Relaxed structures: HfZr3Si2Ge2

In HfZr3Si2Ge2, every Hf atom was replaced by Nb or Ta. Each began in the structure of HfZr3Si2Ge2, and the atoms and the lattice relaxed within its symmetry.

HfZr3Si2Ge2 (Pm), relaxed in LAK (VASP):
{"group": "Pm", "cell": {"a": 5.39, "b": 3.878, "c": 7.086, "beta": 90.14}, "sites": [["Ge", "1a", 0.556, 0, 0.7955], ["Ge", "1b", 0.0565, 0.5, 0.2033], ["Hf", "1a", 0.0706, 0, 0.9219], ["Si", "1a", 0.3438, 0, 0.2946], ["Si", "1b", 0.8463, 0.5, 0.7066], ["Zr", "1a", 0.8258, 0, 0.43], ["Zr", "1b", 0.3249, 0.5, 0.5711], ["Zr", "1b", 0.5701, 0.5, 0.0769]]}

HfZr3Si2Ge2 (Pm), relaxed in optB88-vdW (CP2K):
{"group": "Pm", "cell": {"a": 5.377, "b": 3.876, "c": 7.073, "beta": 90.11}, "sites": [["Ge", "1a", 0.5496, 0, 0.7978], ["Ge", "1b", 0.0503, 0.5, 0.2014], ["Hf", "1a", 0.0679, 0, 0.9216], ["Si", "1a", 0.3511, 0, 0.2977], ["Si", "1b", 0.8524, 0.5, 0.7033], ["Zr", "1a", 0.8279, 0, 0.4304], ["Zr", "1b", 0.327, 0.5, 0.5704], ["Zr", "1b", 0.5678, 0.5, 0.0773]]}

NbZr3Si2Ge2 (Pm), relaxed in LAK (VASP):
{"group": "Pm", "cell": {"a": 5.348, "b": 3.862, "c": 7.028, "beta": 90.65}, "sites": [["Ge", "1a", 0.5574, 0, 0.7962], ["Ge", "1b", 0.056, 0.5, 0.2001], ["Nb", "1a", 0.0722, 0, 0.9225], ["Si", "1a", 0.341, 0, 0.2921], ["Si", "1b", 0.8474, 0.5, 0.7119], ["Zr", "1a", 0.8251, 0, 0.4301], ["Zr", "1b", 0.3267, 0.5, 0.5717], ["Zr", "1b", 0.5682, 0.5, 0.0755]]}

NbZr3Si2Ge2 (Pm), relaxed in optB88-vdW (CP2K):
{"group": "Pm", "cell": {"a": 5.338, "b": 3.845, "c": 7.019, "beta": 90.65}, "sites": [["Ge", "1a", 0.5499, 0, 0.7991], ["Ge", "1b", 0.0502, 0.5, 0.197], ["Nb", "1a", 0.0702, 0, 0.921], ["Si", "1a", 0.3476, 0, 0.2958], ["Si", "1b", 0.8546, 0.5, 0.7089], ["Zr", "1a", 0.827, 0, 0.4311], ["Zr", "1b", 0.3286, 0.5, 0.571], ["Zr", "1b", 0.5659, 0.5, 0.0762]]}

TaZr3Si2Ge2 (Pm), relaxed in LAK (VASP):
{"group": "Pm", "cell": {"a": 5.33, "b": 3.87, "c": 6.985, "beta": 90.83}, "sites": [["Ge", "1a", 0.5569, 0, 0.7966], ["Ge", "1b", 0.0553, 0.5, 0.1988], ["Si", "1a", 0.3408, 0, 0.2914], ["Si", "1b", 0.8486, 0.5, 0.7133], ["Ta", "1a", 0.0726, 0, 0.9212], ["Zr", "1a", 0.8269, 0, 0.4308], ["Zr", "1b", 0.326, 0.5, 0.573], ["Zr", "1b", 0.5671, 0.5, 0.0748]]}

TaZr3Si2Ge2 (Pm), relaxed in optB88-vdW (CP2K):
{"group": "Pm", "cell": {"a": 5.325, "b": 3.856, "c": 6.986, "beta": 90.77}, "sites": [["Ge", "1a", 0.549, 0, 0.7992], ["Ge", "1b", 0.0495, 0.5, 0.1964], ["Si", "1a", 0.3481, 0, 0.2954], ["Si", "1b", 0.8555, 0.5, 0.7096], ["Ta", "1a", 0.0696, 0, 0.921], ["Zr", "1a", 0.8287, 0, 0.4315], ["Zr", "1b", 0.3285, 0.5, 0.5716], ["Zr", "1b", 0.565, 0.5, 0.0753]]}
